Relaxed structures: Al8AsPSb6

Shear strain was applied to Al8AsPSb6 between [001] and [100]. The strain is the decrease of the right angle between them, in hundredths of a radian. Indices refer to the conventional cell of the ordered crystal (Amm2). Only the atoms relaxed in the strained cells.

Al8AsPSb6 (Amm2), +1.8% shear strain between [001] and [100], relaxed in r2SCAN (VASP):
{"group": "Cm", "cell": {"a": 12.031, "b": 8.523, "c": 8.543, "beta": 91.03}, "sites": [["Al", "2a", 0.0048, 0, 0.2643], ["Al", "2a", 0.0051, 0, 0.7334], ["Al", "2a", 0.0069, 0.5, 0.2702], ["Al", "2a", 0.0072, 0.5, 0.7275], ["Al", "4b", 0.2337, 0.2559, 0.4995], ["Al", "4b", 0.2553, 0.2495, 0.9991], ["As", "2a", 0.1258, 0, 0.5007], ["P", "2a", 0.1248, 0.5, 0.5005], ["Sb", "2a", 0.124, 0.5, 0.0005], ["Sb", "2a", 0.1242, 0, 0.0007], ["Sb", "4b", 0.3746, 0.2498, 0.2616], ["Sb", "4b", 0.375, 0.2497, 0.7409]]}

Al8AsPSb6 (Amm2), +1.8% shear strain between [001] and [100], relaxed in PBEsol (VASP):
{"group": "Cm", "cell": {"a": 12.001, "b": 8.509, "c": 8.528, "beta": 91.03}, "sites": [["Al", "2a", 0.0048, 0, 0.2641], ["Al", "2a", 0.0051, 0, 0.7333], ["Al", "2a", 0.007, 0.5, 0.2702], ["Al", "2a", 0.0073, 0.5, 0.7273], ["Al", "4b", 0.2334, 0.2562, 0.4995], ["Al", "4b", 0.2554, 0.2495, 0.9992], ["As", "2a", 0.1263, 0, 0.5007], ["P", "2a", 0.125, 0.5, 0.5005], ["Sb", "2a", 0.1238, 0.5, 0.0005], ["Sb", "2a", 0.1241, 0, 0.0007], ["Sb", "4b", 0.3745, 0.2498, 0.262], ["Sb", "4b", 0.375, 0.2497, 0.7407]]}

Al8AsPSb6 (Amm2), +3.6% shear strain between [001] and [100], relaxed in r2SCAN (VASP):
{"group": "Cm", "cell": {"a": 12.032, "b": 8.523, "c": 8.544, "beta": 92.06}, "sites": [["Al", "2a", 0.0047, 0, 0.2631], ["Al", "2a", 0.0052, 0, 0.7323], ["Al", "2a", 0.0067, 0.5, 0.2691], ["Al", "2a", 0.0073, 0.5, 0.7264], ["Al", "4b", 0.2336, 0.2559, 0.4989], ["Al", "4b", 0.2552, 0.2495, 0.9983], ["As", "2a", 0.1259, 0, 0.5014], ["P", "2a", 0.1248, 0.5, 0.501], ["Sb", "2a", 0.124, 0.5, 0.0011], ["Sb", "2a", 0.1243, 0, 0.0014], ["Sb", "4b", 0.3744, 0.2499, 0.2628], ["Sb", "4b", 0.3752, 0.2497, 0.7421]]}

Al8AsPSb6 (Amm2), +3.6% shear strain between [001] and [100], relaxed in PBEsol (VASP):
{"group": "Cm", "cell": {"a": 12.002, "b": 8.509, "c": 8.529, "beta": 92.06}, "sites": [["Al", "2a", 0.0046, 0, 0.2629], ["Al", "2a", 0.0052, 0, 0.7321], ["Al", "2a", 0.0068, 0.5, 0.2689], ["Al", "2a", 0.0074, 0.5, 0.726], ["Al", "4b", 0.2334, 0.2562, 0.4989], ["Al", "4b", 0.2554, 0.2495, 0.9983], ["As", "2a", 0.1263, 0, 0.5013], ["P", "2a", 0.1251, 0.5, 0.501], ["Sb", "2a", 0.1238, 0.5, 0.0011], ["Sb", "2a", 0.1241, 0, 0.0014], ["Sb", "4b", 0.3744, 0.2498, 0.2634], ["Sb", "4b", 0.3753, 0.2496, 0.742]]}

Al8AsPSb6 (Amm2), +5.4% shear strain between [001] and [100], relaxed in r2SCAN (VASP):
{"group": "Cm", "cell": {"a": 12.035, "b": 8.523, "c": 8.545, "beta": 93.09}, "sites": [["Al", "2a", 0.0045, 0, 0.262], ["Al", "2a", 0.0053, 0, 0.7311], ["Al", "2a", 0.0064, 0.5, 0.268], ["Al", "2a", 0.0074, 0.5, 0.7253], ["Al", "4b", 0.2335, 0.256, 0.4984], ["Al", "4b", 0.2552, 0.2495, 0.9974], ["As", "2a", 0.1259, 0, 0.502], ["P", "2a", 0.1249, 0.5, 0.5015], ["Sb", "2a", 0.1241, 0.5, 0.0016], ["Sb", "2a", 0.1244, 0, 0.0021], ["Sb", "4b", 0.3743, 0.2499, 0.2641], ["Sb", "4b", 0.3755, 0.2497, 0.7433]]}

Al8AsPSb6 (Amm2), +5.4% shear strain between [001] and [100], relaxed in PBEsol (VASP):
{"group": "Cm", "cell": {"a": 12.004, "b": 8.509, "c": 8.531, "beta": 93.09}, "sites": [["Al", "2a", 0.0044, 0, 0.2616], ["Al", "2a", 0.0053, 0, 0.7307], ["Al", "2a", 0.0065, 0.5, 0.2677], ["Al", "2a", 0.0074, 0.5, 0.7247], ["Al", "4b", 0.2333, 0.2563, 0.4984], ["Al", "4b", 0.2553, 0.2495, 0.9975], ["As", "2a", 0.1264, 0, 0.502], ["P", "2a", 0.1251, 0.5, 0.5015], ["Sb", "2a", 0.1239, 0.5, 0.0016], ["Sb", "2a", 0.1242, 0, 0.002], ["Sb", "4b", 0.3743, 0.2499, 0.2648], ["Sb", "4b", 0.3756, 0.2496, 0.7434]]}
